Relaxed structures: Tl2MnCoBr6

Biaxial strain was applied to Tl2MnCoBr6 in the (0001) plane. Positive strain is tensile. Indices refer to the conventional cell of the ordered crystal (P-3m1). The atoms and the rest of the lattice relaxed, so that the only stress is the imposed one.

Tl2MnCoBr6 (P-3m1), +0.75% biaxial strain in the (0001) plane, spin-polarized, relaxed in PBE (GPAW):
{"group": "P-3m1", "cell": {"a": 7.524, "c": 6.343}, "sites": [["Br", "6i", 0.1615, 0.3229, 0.741], ["Co", "1b", 0, 0, 0.5], ["Mn", "1a", 0, 0, 0], ["Tl", "2d", "1/3", "2/3", 0.325]]}

Tl2MnCoBr6 (P-3m1), +1.5% biaxial strain in the (0001) plane, spin-polarized, relaxed in PBE (GPAW):
{"group": "P-3m1", "cell": {"a": 7.58, "c": 6.34}, "sites": [["Br", "6i", 0.1606, 0.3211, 0.7408], ["Co", "1b", 0, 0, 0.5], ["Mn", "1a", 0, 0, 0], ["Tl", "2d", "1/3", "2/3", 0.3328]]}

Tl2MnCoBr6 (P-3m1), +2.25% biaxial strain in the (0001) plane, spin-polarized, relaxed in PBE (GPAW):
{"group": "P-3m1", "cell": {"a": 7.636, "c": 6.338}, "sites": [["Br", "6i", 0.1596, 0.3192, 0.7406], ["Co", "1b", 0, 0, 0.5], ["Mn", "1a", 0, 0, 0], ["Tl", "2d", "1/3", "2/3", 0.3407]]}

Tl2MnCoBr6 (P-3m1), +2.25% biaxial strain in the (0001) plane, other dimensions held, spin-polarized, relaxed in PBE (GPAW):
{"group": "P-3m1", "cell": {"a": 7.636, "c": 6.348}, "sites": [["Br", "6i", 0.1595, 0.3191, 0.7405], ["Co", "1b", 0, 0, 0.5], ["Mn", "1a", 0, 0, 0], ["Tl", "2d", "1/3", "2/3", 0.3419]]}
